Relaxed structures: PtSe2

Biaxial strain was applied to a sheet of PtSe2 in its plane. Positive strain is tensile. Only the atoms relaxed in the strained cells.

A sheet of PtSe2, -0.75% biaxial strain in its plane, relaxed in PBEsol (Quantum ESPRESSO):
3
Lattice="3.6682 0 0 -1.8341 3.1767 0 0 0 15.5595" pbc="T T F"
Se 0 2.118 6.467
Pt 0 0 7.78
Se 1.834 1.059 9.093

A sheet of PtSe2, +0.75% biaxial strain in its plane, relaxed in PBEsol (Quantum ESPRESSO):
3
Lattice="3.7236 0 0 -1.8618 3.2248 0 0 0 15.5595" pbc="T T F"
Se 0 2.15 6.499
Pt 0 0 7.78
Se 1.862 1.075 9.061
